Relaxed structures: Sn4S3Se4Te

One point defect at a time was put into Sn4S3Se4Te: S vacancy (site 1 of 3); Sn-on-S antisite (site 3 of 3); Sn vacancy (next to 4 S and 2 Se). The perfect cell has 24 atoms. Its lattice was held, and the atoms relaxed.

Sn4S3Se4Te (Pm), relaxed in r2SCAN+D3(BJ) (our DFT code):
{"group": "Pm", "cell": {"a": 6.561, "b": 3.804, "c": 12.554, "beta": 90.86}, "sites": [["S", "1a", 0.0109, 0, 0.4833], ["S", "1a", 0.6697, 0, 0.2576], ["S", "1b", 0.8271, 0.5, 0.7666], ["Se", "1a", 0.9916, 0, 0.0082], ["Se", "1b", 0.1733, 0.5, 0.2449], ["Se", "1b", 0.4965, 0.5, 0.0054], ["Se", "1b", 0.5142, 0.5, 0.4976], ["Sn", "1a", 0.3419, 0, 0.3715], ["Sn", "1a", 0.6619, 0, 0.878], ["Sn", "1b", 0.1536, 0.5, 0.8828], ["Sn", "1b", 0.8419, 0.5, 0.3696], ["Te", "1a", 0.3175, 0, 0.7346]]}

Sn4S3Se4Te (Pm), relaxed in rVV10 (our DFT code):
{"group": "Pm", "cell": {"a": 6.759, "b": 3.86, "c": 12.303, "beta": 91.06}, "sites": [["S", "1a", 0.0133, 0, 0.4882], ["S", "1a", 0.6713, 0, 0.2517], ["S", "1b", 0.8288, 0.5, 0.7607], ["Se", "1a", 0.9833, 0, 0.0165], ["Se", "1b", 0.1758, 0.5, 0.2385], ["Se", "1b", 0.4969, 0.5, 0.011], ["Se", "1b", 0.5205, 0.5, 0.5046], ["Sn", "1a", 0.345, 0, 0.3714], ["Sn", "1a", 0.6588, 0, 0.8748], ["Sn", "1b", 0.1483, 0.5, 0.8876], ["Sn", "1b", 0.8446, 0.5, 0.3688], ["Te", "1a", 0.3134, 0, 0.7262]]}

Sn4S3Se4Te (Pm), relaxed in LDA (CP2K):
{"group": "Pm", "cell": {"a": 6.555, "b": 3.73, "c": 12.027, "beta": 91.07}, "sites": [["S", "1a", 0.0133, 0, 0.4875], ["S", "1a", 0.671, 0, 0.25], ["S", "1b", 0.829, 0.5, 0.7618], ["Se", "1a", 0.9829, 0, 0.0175], ["Se", "1b", 0.1758, 0.5, 0.238], ["Se", "1b", 0.4968, 0.5, 0.0114], ["Se", "1b", 0.5206, 0.5, 0.5027], ["Sn", "1a", 0.3447, 0, 0.3705], ["Sn", "1a", 0.6589, 0, 0.8763], ["Sn", "1b", 0.1483, 0.5, 0.8891], ["Sn", "1b", 0.8448, 0.5, 0.3675], ["Te", "1a", 0.3138, 0, 0.7278]]}

A neutral S vacancy (site 1 of 3) in Sn4S3Se4Te (Pm), 24-atom cell, relaxed in r2SCAN+D3(BJ) (our DFT code):
23
Lattice="0 -7.6087 0 6.5607 -3.8043 -0.0494 -0.0936 3.8043 12.5537" pbc="T T T"
Sn 2.343 -7.772 1.295
Sn 2.343 -3.641 1.295
Sn 5.573 -5.706 1.456
Sn 5.898 -9.511 1.815
S 1.169 -1.902 2.884
Te 4.247 -7.525 3.341
Te 4.247 -3.888 3.341
Se 3.04 -5.706 6.292
Se 3.059 -1.902 6.271
S 6.36 -7.62 6.421
S 6.36 -3.793 6.421
Sn 4.179 -7.611 7.852
Sn 0.903 -5.706 7.917
Sn 4.179 -3.802 7.852
Sn 0.907 -1.902 7.881
S 2.021 -3.799 9.303
S 2.021 -0.005 9.303
Se 5.306 -5.706 9.414
Se 5.279 -1.902 9.44
Se 3.228 -1.902 12.415
Se 3.646 -5.707 12.492
Se 0.052 -3.843 12.453
Se 0.052 0.039 12.453

A neutral S vacancy (site 1 of 3) in Sn4S3Se4Te (Pm), 24-atom cell, relaxed in rVV10 (our DFT code):
23
Lattice="0 -7.7197 0 6.7585 -3.8598 -0.06 -0.1185 3.8598 12.3025" pbc="T T T"
Sn 2.453 -7.857 1.312
Sn 2.453 -3.723 1.312
Sn 5.818 -5.79 1.353
Sn 6.075 -9.65 1.69
S 1.228 -1.93 2.896
Te 4.439 -7.597 3.417
Te 4.439 -3.983 3.417
Se 3.085 -1.93 6.046
Se 3.036 -5.79 6.083
S 6.498 -7.737 6.207
S 6.498 -3.843 6.207
Sn 4.248 -7.723 7.696
Sn 4.248 -3.856 7.696
Sn 0.886 -1.93 7.71
Sn 0.878 -5.79 7.771
S 2.035 -3.852 9.185
S 2.035 -0.008 9.185
Se 5.434 -5.79 9.285
Se 5.401 -1.93 9.336
Se 0.093 -3.872 12.107
Se 3.344 -1.93 12.067
Se 0.093 0.012 12.107
Se 3.715 -5.79 12.193

A neutral S vacancy (site 1 of 3) in Sn4S3Se4Te (Pm), 24-atom cell, relaxed in LDA (CP2K):
23
Lattice="0 -7.4596 0 6.5551 -3.7298 -0.0594 -0.1166 3.7298 12.0266" pbc="T T T"
Sn 2.344 -7.578 1.294
Sn 5.609 -5.595 1.293
Sn 2.344 -3.611 1.294
Sn 5.863 -9.324 1.549
S 1.165 -1.865 2.821
Te 4.332 -7.361 3.299
Te 4.332 -3.828 3.299
Se 3.009 -1.865 5.943
Se 2.983 -5.595 5.974
S 6.324 -7.474 6.095
S 6.324 -3.716 6.095
Sn 4.141 -7.463 7.54
Sn 4.141 -3.726 7.54
Sn 0.871 -5.595 7.614
Sn 0.876 -1.865 7.573
S 1.992 -3.725 9.007
S 1.992 -0.005 9.007
Se 5.277 -5.595 9.098
Se 5.249 -1.865 9.138
Se 0.064 -3.754 11.797
Se 3.214 -1.865 11.794
Se 0.064 0.024 11.797
Se 3.542 -5.595 11.902

A neutral Sn-on-S antisite (site 3 of 3) in Sn4S3Se4Te (Pm), 24-atom cell, relaxed in r2SCAN+D3(BJ) (our DFT code):
24
Lattice="0 -7.6087 0 6.5607 -3.8043 -0.0494 -0.0936 3.8043 12.5537" pbc="T T T"
Sn 5.509 -9.53 1.394
Sn 5.509 -5.687 1.394
Sn 2.084 -7.609 1.605
Sn 2.154 -3.804 1.561
S 1.048 -5.687 2.949
S 1.048 -1.921 2.949
Te 4.436 -7.609 3.241
Te 4.425 -3.804 3.295
Se 3.134 -5.723 6.143
Se 3.134 -1.886 6.143
S 0.205 -3.804 6.393
S 6.267 -3.804 6.41
Sn 4.545 -7.609 7.324
Sn 4.164 -3.804 7.817
Sn 1.044 -5.791 7.985
Sn 1.044 -1.817 7.985
Se 5.057 -5.881 9.361
S 2.15 -3.804 9.367
Se 5.057 -1.728 9.361
Sn 2.814 0 10.306
Se 3.123 -5.693 12.438
Se -0.065 -3.804 12.405
Se 3.123 -1.916 12.438
Se -0.056 0 12.391

A neutral Sn-on-S antisite (site 3 of 3) in Sn4S3Se4Te (Pm), 24-atom cell, relaxed in rVV10 (our DFT code):
24
Lattice="0 -7.7197 0 6.7585 -3.8598 -0.06 -0.1185 3.8598 12.3025" pbc="T T T"
Sn 5.699 -9.682 1.303
Sn 5.699 -5.758 1.303
Sn 2.235 -3.86 1.642
Sn 2.105 -7.72 1.698
S 1.03 -5.768 3.018
S 1.03 -1.952 3.018
Te 4.604 -7.72 3.206
Te 4.619 -3.86 3.349
Se 3.204 -5.787 5.927
Se 3.204 -1.933 5.927
S 0.12 -3.86 6.142
S 6.457 -3.86 6.162
Sn 4.633 -7.72 7.2
Sn 1.013 -5.83 7.741
Sn 4.298 -3.86 7.665
Sn 1.013 -1.889 7.741
Se 5.26 -5.925 9.244
S 2.176 -3.86 9.2
Se 5.26 -1.795 9.244
Sn 2.762 0 10.173
Se 0.004 0 12.042
Se 3.189 -5.76 12.136
Se 0.001 -3.86 12.056
Se 3.189 -1.96 12.136

A neutral Sn-on-S antisite (site 3 of 3) in Sn4S3Se4Te (Pm), 24-atom cell, relaxed in LDA (CP2K):
24
Lattice="0 -7.4596 0 6.5551 -3.7298 -0.0594 -0.1166 3.7298 12.0266" pbc="T T T"
Sn 5.559 -9.387 1.291
Sn 5.559 -5.532 1.291
Sn 2.107 -7.46 1.457
Sn 2.201 -3.73 1.517
S 1.078 -5.59 2.864
S 1.078 -1.87 2.864
Te 4.447 -7.46 3.087
Te 4.464 -3.73 3.238
Se 3.119 -5.581 5.895
Se 3.119 -1.879 5.895
S 6.473 -7.46 6.032
S 6.379 -3.73 6.067
Sn 4.337 -7.46 7.388
Sn 0.951 -5.573 7.549
Sn 4.23 -3.73 7.523
Sn 0.951 -1.887 7.549
S 2.103 -3.73 9.001
Se 5.285 -5.603 9.119
Se 5.285 -1.857 9.119
Sn 2.179 0 9.923
Se -0.026 -3.73 11.73
Se -0.01 0 11.728
Se 3.138 -5.613 11.752
Se 3.138 -1.847 11.752

A neutral Sn vacancy (next to 4 S and 2 Se) in Sn4S3Se4Te (Pm), 24-atom cell, relaxed in r2SCAN+D3(BJ) (our DFT code):
23
Lattice="0 -7.6087 0 6.5607 -3.8043 -0.0494 -0.0936 3.8043 12.5537" pbc="T T T"
Se 6.521 -7.565 -0.048
Se 6.521 -3.848 -0.048
Sn 2.21 -7.601 1.251
Sn 2.21 -3.812 1.251
Sn 5.628 -9.511 1.594
Sn 5.622 -5.706 1.796
S 1.575 -5.706 2.879
S 1.726 -1.902 2.914
Te 4.589 -7.935 4.006
Te 4.589 -3.478 4.006
S 0.059 -4.031 5.064
S 0.059 0.226 5.064
Se 3.308 -5.706 6.294
Se 2.227 -1.902 6.554
Sn 3.753 -3.785 7.993
Sn 3.753 -0.02 7.993
Se 5.464 -1.902 8.463
Sn 1.006 -1.902 8.812
Se 5.154 -5.706 9.5
S 1.981 -3.915 9.693
S 1.981 0.111 9.693
Se 3.391 -5.707 12.415
Se 3.41 -1.902 12.443

A neutral Sn vacancy (next to 4 S and 2 Se) in Sn4S3Se4Te (Pm), 24-atom cell, relaxed in rVV10 (our DFT code):
23
Lattice="0 -7.7197 0 6.7585 -3.8598 -0.06 -0.1185 3.8598 12.3025" pbc="T T T"
Sn 2.276 -7.699 1.2
Sn 2.276 -3.88 1.2
Sn 5.783 -9.65 1.472
Sn 5.792 -5.79 1.713
S 1.683 -5.79 2.883
S 1.821 -1.93 2.896
Te 4.793 -8.02 4.049
Te 4.793 -3.56 4.049
S 0.155 -4.157 5.031
S 0.155 0.297 5.031
Se 3.469 -5.79 6.072
Se 2.297 -1.93 6.318
Sn 3.799 -3.834 7.887
Sn 3.799 -0.026 7.887
Se 5.569 -1.93 8.397
Sn 0.902 -1.93 8.547
Se 5.233 -5.79 9.423
S 1.883 -3.986 9.495
S 1.883 0.126 9.495
Se 3.448 -5.79 12.053
Se 6.629 -3.804 12.134
Se 3.519 -1.93 12.09
Se 6.629 -0.056 12.134

A neutral Sn vacancy (next to 4 S and 2 Se) in Sn4S3Se4Te (Pm), 24-atom cell, relaxed in LDA (CP2K):
23
Lattice="0 -7.4596 0 6.5551 -3.7298 -0.0594 -0.1166 3.7298 12.0266" pbc="T T T"
Sn 2.212 -7.444 1.233
Sn 2.212 -3.745 1.233
Sn 5.594 -9.324 1.419
Sn 5.62 -5.595 1.673
S 1.571 -5.595 2.871
S 1.717 -1.865 2.898
Te 4.654 -7.723 3.874
Te 4.654 -3.466 3.874
S 0.251 -4.053 4.764
S 0.251 0.323 4.764
Se 3.419 -5.595 5.946
Se 2.146 -1.865 6.218
Sn 3.655 -3.699 7.704
Sn 3.655 -0.031 7.704
Se 5.404 -1.865 8.116
Sn 0.857 -1.865 8.424
Se 5.043 -5.595 9.235
S 1.832 -3.863 9.327
S 1.832 0.133 9.327
Se 3.318 -5.595 11.816
Se 3.412 -1.865 11.87
Se -0.11 0.058 11.939
Se -0.11 3.672 11.939
